Computed properties of Ag3Y2In3 (P-6m2)

Ag3Y2In3 was modelled from Mg3Y2In3 (P-6m2; itself made from Mg3Au by substitution) by replacing Mg by Ag.

PBEsol: plane-wave DFT (Quantum ESPRESSO), gave the structure
PET-OMat-S: machine-learned potential, relaxed for itself

Computing times, on virtual CPUs of a shared server
Method | k-points | One run
PBEsol (Quantum ESPRESSO) | 9×9×4 | 2.3 min on 8 CPUs
PET-OMat-S | n/a | under 1 s on 1 CPU
One run is the wall time to compute the 8-atom cell from scratch, at fixed geometry with those k-points, plus any analysis of its bands, orbitals and charges, which differs between methods.

A machine-learned potential finds that this structure, once disturbed, distorts and gains at least 216 meV per atom. The density of states is a broadened average over interpolated bands, and can be 20% or more from the value at the Fermi level itself.

{"space_group": "P-6m2 (No. 187)", "abc_angstrom": [4.99, 4.99, 8.844], "angles": [90, 90, 120], "sites": [["Ag", "1c", 0.3333, 0.6667, 0], ["Ag", "2i", 0.6667, 0.3333, 0.3407], ["Y", "1e", 0.6667, 0.3333, 0], ["Y", "1b", 0, 0, 0.5], ["In", "1d", 0.3333, 0.6667, 0.5], ["In", "2g", 0, 0, 0.1657]]}

Formation energy (eV/atom): PBEsol gives −0.075, PET-OMat-S gives −0.081
Volume per atom (Å³): PBEsol gives 23.83, PET-OMat-S gives 25.56
Density of states at E_F (states/eV per atom): PBEsol gives 0.52

It has no band gap in PBEsol, and the states at the Fermi level are mainly Y d and In p.

At 0 K, PET-OMat-S finds it unstable, with imaginary vibration at the zone centre (down to 75i cm⁻¹).